Relaxed structures: Co

The outermost plane of Co on both faces of a (111) film of Co was replaced by Ni, Rh or Pt. The film has 7 atoms in its cell. They relaxed, at the in-plane lattice that an earlier step gave it.

A (111) film of Co, about 14 Å thick, spin-polarized, relaxed in PBE (VASP):
7
Lattice="2.4876 0 0 -1.2438 2.1544 0 0 0 25.1759" pbc="T T F"
Co 1.244 0.718 6.542
Co 0 1.436 8.505
Co 0 0 10.567
Co 1.244 0.718 12.588
Co 0 1.436 14.609
Co 0 0 16.671
Co 1.244 0.718 18.634

A (111) film of Co, about 14 Å thick, with Ni for the outermost Co, spin-polarized, relaxed in PBE (VASP):
7
Lattice="2.4876 0 0 -1.2438 2.1544 0 0 0 25.0921" pbc="T T F"
Ni 1.244 0.718 6.492
Co 0 1.436 8.494
Co 0 0 10.516
Co 1.244 0.718 12.546
Co 0 1.436 14.576
Co 0 0 16.598
Ni 1.244 0.718 18.6

A (111) film of Co, about 14 Å thick, with Rh for the outermost Co, spin-polarized, relaxed in PBE (VASP):
7
Lattice="2.4876 0 0 -1.2438 2.1544 0 0 0 25.0921" pbc="T T F"
Rh 1.244 0.718 6.329
Co 0 1.436 8.491
Co 0 0 10.52
Co 1.244 0.718 12.546
Co 0 1.436 14.572
Co 0 0 16.602
Rh 1.244 0.718 18.763

A (111) film of Co, about 14 Å thick, with Pt for the outermost Co, spin-polarized, relaxed in PBE (VASP):
7
Lattice="2.4876 0 0 -1.2438 2.1544 0 0 0 25.0921" pbc="T T F"
Pt 1.244 0.718 6.237
Co 0 1.436 8.508
Co 0 0 10.506
Co 1.244 0.718 12.546
Co 0 1.436 14.586
Co 0 0 16.584
Pt 1.244 0.718 18.855
